Relaxed structures: TiIrPtNi

In TiIrPtNi, every Ni atom was replaced by Fe, Co or Au. Each began in the structure of TiIrPtNi, and the atoms and the lattice relaxed within its symmetry.

TiIrPtNi (Pmmm), relaxed in optB88-vdW (VASP):
{"group": "Pmmm", "cell": {"a": 3.694, "b": 3.843, "c": 3.932}, "sites": [["Ir", "1f", 0.5, 0.5, 0], ["Ni", "1g", 0, 0.5, 0.5], ["Pt", "1d", 0.5, 0, 0.5], ["Ti", "1a", 0, 0, 0]]}

TiIrPtNi (Pmmm), relaxed in HSE06 (our DFT code):
{"group": "Pmmm", "cell": {"a": 3.64, "b": 3.819, "c": 3.884}, "sites": [["Ir", "1f", 0.5, 0.5, 0], ["Ni", "1g", 0, 0.5, 0.5], ["Pt", "1d", 0.5, 0, 0.5], ["Ti", "1a", 0, 0, 0]]}

TiIrPtFe (Pmmm), spin-polarized, relaxed in PBEsol (our DFT code):
{"group": "Pmmm", "cell": {"a": 3.699, "b": 3.817, "c": 3.858}, "sites": [["Fe", "1g", 0, 0.5, 0.5], ["Ir", "1f", 0.5, 0.5, 0], ["Pt", "1d", 0.5, 0, 0.5], ["Ti", "1a", 0, 0, 0]]}

TiIrPtFe (Pmmm), spin-polarized, relaxed in optB88-vdW (VASP):
{"group": "Pmmm", "cell": {"a": 3.732, "b": 3.88, "c": 3.921}, "sites": [["Fe", "1g", 0, 0.5, 0.5], ["Ir", "1f", 0.5, 0.5, 0], ["Pt", "1d", 0.5, 0, 0.5], ["Ti", "1a", 0, 0, 0]]}

TiIrPtCo (Pmmm), relaxed in PBEsol (our DFT code):
{"group": "Pmmm", "cell": {"a": 3.692, "b": 3.751, "c": 3.842}, "sites": [["Co", "1g", 0, 0.5, 0.5], ["Ir", "1f", 0.5, 0.5, 0], ["Pt", "1d", 0.5, 0, 0.5], ["Ti", "1a", 0, 0, 0]]}

TiIrPtCo (Pmmm), relaxed in optB88-vdW (VASP):
{"group": "Pmmm", "cell": {"a": 3.728, "b": 3.8, "c": 3.897}, "sites": [["Co", "1g", 0, 0.5, 0.5], ["Ir", "1f", 0.5, 0.5, 0], ["Pt", "1d", 0.5, 0, 0.5], ["Ti", "1a", 0, 0, 0]]}

TiIrPtCo (Pmmm), relaxed in HSE06 (our DFT code):
{"group": "Pmmm", "cell": {"a": 3.673, "b": 3.767, "c": 3.864}, "sites": [["Co", "1g", 0, 0.5, 0.5], ["Ir", "1f", 0.5, 0.5, 0], ["Pt", "1d", 0.5, 0, 0.5], ["Ti", "1a", 0, 0, 0]]}

TiIrPtAu (Pmmm), relaxed in PBEsol (our DFT code):
{"group": "Pmmm", "cell": {"a": 3.798, "b": 3.92, "c": 4.037}, "sites": [["Au", "1g", 0, 0.5, 0.5], ["Ir", "1f", 0.5, 0.5, 0], ["Pt", "1d", 0.5, 0, 0.5], ["Ti", "1a", 0, 0, 0]]}

TiIrPtAu (Pmmm), relaxed in optB88-vdW (VASP):
{"group": "Pmmm", "cell": {"a": 3.837, "b": 3.973, "c": 4.105}, "sites": [["Au", "1g", 0, 0.5, 0.5], ["Ir", "1f", 0.5, 0.5, 0], ["Pt", "1d", 0.5, 0, 0.5], ["Ti", "1a", 0, 0, 0]]}

TiIrPtAu (Pmmm), relaxed in HSE06 (our DFT code):
{"group": "Pmmm", "cell": {"a": 3.779, "b": 3.933, "c": 4.075}, "sites": [["Au", "1g", 0, 0.5, 0.5], ["Ir", "1f", 0.5, 0.5, 0], ["Pt", "1d", 0.5, 0, 0.5], ["Ti", "1a", 0, 0, 0]]}

TiIrPtAu (Pmmm), held on the lattice of TiIrPtNi, relaxed in r2SCAN (our DFT code):
{"group": "Pmmm", "cell": {"a": 3.662, "b": 3.813, "c": 3.904}, "sites": [["Au", "1g", 0, 0.5, 0.5], ["Ir", "1f", 0.5, 0.5, 0], ["Pt", "1d", 0.5, 0, 0.5], ["Ti", "1a", 0, 0, 0]]}

TiIrPtAu (Pmmm), held on the lattice of TiIrPtNi, relaxed in PBEsol (our DFT code):
{"group": "Pmmm", "cell": {"a": 3.657, "b": 3.79, "c": 3.877}, "sites": [["Au", "1g", 0, 0.5, 0.5], ["Ir", "1f", 0.5, 0.5, 0], ["Pt", "1d", 0.5, 0, 0.5], ["Ti", "1a", 0, 0, 0]]}

TiIrPtAu (Pmmm), held on the lattice of TiIrPtNi, relaxed in optB88-vdW (VASP):
{"group": "Pmmm", "cell": {"a": 3.694, "b": 3.843, "c": 3.932}, "sites": [["Au", "1g", 0, 0.5, 0.5], ["Ir", "1f", 0.5, 0.5, 0], ["Pt", "1d", 0.5, 0, 0.5], ["Ti", "1a", 0, 0, 0]]}

TiIrPtAu (Pmmm), held on the lattice of TiIrPtNi, relaxed in HSE06 (our DFT code):
{"group": "Pmmm", "cell": {"a": 3.64, "b": 3.819, "c": 3.884}, "sites": [["Au", "1g", 0, 0.5, 0.5], ["Ir", "1f", 0.5, 0.5, 0], ["Pt", "1d", 0.5, 0, 0.5], ["Ti", "1a", 0, 0, 0]]}
